Relaxed structures: Sn3Ge9Si2

One point defect at a time was put into Sn3Ge9Si2: Si vacancy (site 2 of 2); Ge vacancy (site 2 of 9); Ge vacancy (site 4 of 9). The perfect cell has 28 atoms. Its lattice was held, and the atoms relaxed.

A neutral Si vacancy (site 2 of 2) in Sn3Ge9Si2 (P1), 28-atom cell, relaxed in r2SCAN:
27
Lattice="1.1534 4.119 -5.7149 -1.155 4.1182 5.714 14.7373 -2.0622 0.0045" pbc="T T T"
Ge 9.283 4.112 -3.871
Sn 4.957 2.062 -3.421
Sn 13.303 4.063 -3.317
Si 8.928 2.06 -2.643
Si 2.55 2.072 -2.429
Si 2.609 6.163 -2.405
Ge 13.123 2.055 -1.644
Ge 6.799 2.06 -1.492
Ge 6.947 6.175 -1.357
Ge 2.373 4.109 -1.057
Sn 10.643 2.06 -0.698
Ge 6.458 0.04 -0.05
Ge 6.484 4.074 -0.041
Ge 0.157 4.116 0.068
Ge 10.222 -0.286 0.536
Ge 10.22 4.403 0.537
Ge 4.075 0.014 0.694
Ge 4.131 4.101 0.721
Ge -0.097 2.039 1.425
Ge -0.14 6.197 1.407
Ge 8.14 4.127 1.846
Sn 3.921 2.052 2.367
Sn 12.13 4.169 2.393
Sn 8.579 2.061 3.856
Ge 11.633 2.056 3.92
Ge 1.136 4.124 4.609
Ge 13.564 2.058 5.665

A neutral Si vacancy (site 2 of 2) in Sn3Ge9Si2 (P1), 28-atom cell, relaxed in PBEsol:
27
Lattice="1.1516 4.1135 -5.7069 -1.1522 4.1149 5.7078 14.7189 -2.0582 0.0062" pbc="T T T"
Ge 9.301 4.089 -3.884
Sn 4.952 2.06 -3.403
Sn 13.273 4.073 -3.301
Si 8.934 2.059 -2.623
Si 2.545 2.069 -2.417
Si 2.605 6.155 -2.394
Ge 13.095 2.052 -1.631
Ge 6.799 2.058 -1.484
Ge 6.95 6.17 -1.367
Ge 2.371 4.105 -1.048
Sn 10.626 2.061 -0.644
Ge 6.456 0.034 -0.046
Ge 6.49 4.077 -0.037
Ge 0.153 4.112 0.076
Ge 10.242 -0.373 0.5
Ge 10.245 4.494 0.501
Ge 4.067 0.012 0.693
Ge 4.133 4.1 0.724
Ge -0.105 2.037 1.435
Ge -0.147 6.19 1.418
Ge 8.166 4.146 1.828
Sn 3.916 2.05 2.372
Sn 12.103 4.149 2.404
Sn 8.542 2.061 3.744
Ge 11.555 2.053 3.963
Ge 1.122 4.119 4.612
Ge 13.525 2.059 5.665

A neutral Ge vacancy (site 2 of 9) in Sn3Ge9Si2 (P1), 28-atom cell, relaxed in r2SCAN:
27
Lattice="1.1534 4.119 -5.7149 -1.155 4.1182 5.714 14.7373 -2.0622 0.0045" pbc="T T T"
Ge 15.782 2.084 -5.577
Sn 4.815 2.062 -3.45
Si 8.856 2.076 -2.726
Si 2.425 2.06 -2.376
Si 2.22 6.175 -2.3
Ge 13.183 2.347 -1.847
Ge 6.709 2.074 -1.595
Ge 6.629 6.161 -1.6
Ge 2.142 4.073 -0.981
Sn 10.698 2.106 -0.868
Sn 10.673 6.13 -0.869
Ge 6.403 0.006 -0.215
Ge 6.306 4.108 -0.201
Ge 14.621 2.032 0.137
Ge 4.037 0.014 0.686
Ge 3.974 4.1 0.691
Ge 10.197 4.115 0.734
Ge 10.583 0.001 0.752
Ge -0.238 6.179 1.447
Ge 8.125 0.003 1.65
Ge 7.916 4.116 1.693
Sn 13.511 -0.002 1.861
Sn 3.502 2.05 2.284
Sn 12.111 4.116 2.572
Si 7.653 2.043 2.991
Ge 12.021 1.768 3.867
Ge 1.015 4.159 4.735

A neutral Ge vacancy (site 2 of 9) in Sn3Ge9Si2 (P1), 28-atom cell, relaxed in PBEsol:
27
Lattice="1.1516 4.1135 -5.7069 -1.1522 4.1149 5.7078 14.7189 -2.0582 0.0062" pbc="T T T"
Ge 15.741 2.054 -5.61
Ge 9.288 4.119 -4.035
Sn 4.804 2.059 -3.434
Si 8.851 2.073 -2.702
Si 2.414 2.056 -2.373
Si 2.217 6.168 -2.319
Ge 13.14 2.455 -1.903
Ge 6.701 2.072 -1.579
Ge 6.62 6.156 -1.588
Ge 2.127 4.075 -0.99
Sn 10.693 2.084 -0.843
Sn 10.666 6.147 -0.842
Ge 6.406 0.006 -0.195
Ge 6.295 4.106 -0.189
Ge 14.574 2.058 0.096
Ge 4.032 0.01 0.685
Ge 3.959 4.099 0.689
Ge 10.192 4.112 0.75
Ge 10.621 0.002 0.839
Ge -0.258 6.17 1.453
Ge 7.907 4.114 1.706
Sn 13.574 -0.003 1.759
Sn 3.499 2.048 2.285
Sn 12.077 4.115 2.626
Si 7.649 2.044 3.009
Ge 11.979 1.665 3.811
Ge 1.009 4.147 4.723

A neutral Ge vacancy (site 4 of 9) in Sn3Ge9Si2 (P1), 28-atom cell, relaxed in r2SCAN:
27
Lattice="1.1534 4.119 -5.7149 -1.155 4.1182 5.714 14.7373 -2.0622 0.0045" pbc="T T T"
Ge 1.321 4.126 -5.65
Ge 9.069 4.115 -4.022
Sn 13.365 4.122 -3.213
Si 8.808 2.051 -2.709
Si 2.633 2.06 -2.43
Ge 6.639 2.053 -1.623
Ge 13.19 2.056 -1.607
Ge 6.628 6.163 -1.614
Ge 2.69 4.133 -1.025
Sn 10.626 2.051 -0.808
Sn 10.577 6.176 -0.801
Ge 6.364 -0.008 -0.26
Ge 5.953 4.101 -0.272
Ge 0.319 4.126 0.067
Ge 4.071 -0.001 0.682
Ge 10.115 4.107 0.746
Ge 10.21 -0.001 0.769
Ge -0.083 2.065 1.446
Ge -0.109 6.185 1.446
Ge 7.763 4.108 1.634
Sn 3.803 2.369 2.041
Sn 3.783 5.863 2.034
Sn 12.157 4.116 2.479
Si 7.634 2.051 3.008
Si 1.496 2.081 3.279
Ge 11.947 2.062 4.095
Ge 1.206 4.126 4.591

A neutral Ge vacancy (site 4 of 9) in Sn3Ge9Si2 (P1), 28-atom cell, relaxed in PBEsol:
27
Lattice="1.1516 4.1135 -5.7069 -1.1522 4.1149 5.7078 14.7189 -2.0582 0.0062" pbc="T T T"
Ge 1.336 4.119 -5.645
Ge 9.041 4.11 -4.017
Sn 13.361 4.115 -3.215
Si 8.775 2.053 -2.699
Si 2.661 2.064 -2.419
Ge 6.599 2.068 -1.614
Ge 13.203 2.053 -1.582
Ge 6.583 6.144 -1.609
Ge 2.801 4.123 -0.976
Sn 10.622 2.053 -0.817
Sn 10.555 6.169 -0.81
Ge 6.344 -0.007 -0.27
Ge 5.817 4.101 -0.261
Ge 0.383 4.118 0.076
Ge 4.062 0.002 0.702
Ge 10.192 0.002 0.775
Ge 10.064 4.103 0.753
Ge -0.053 2.059 1.457
Ge -0.089 6.178 1.454
Ge 7.689 4.106 1.625
Sn 3.809 2.419 1.993
Sn 3.793 5.816 1.995
Sn 12.137 4.117 2.461
Si 7.595 2.048 3.006
Si 1.533 2.067 3.287
Ge 11.933 2.064 4.097
Ge 1.227 4.121 4.578
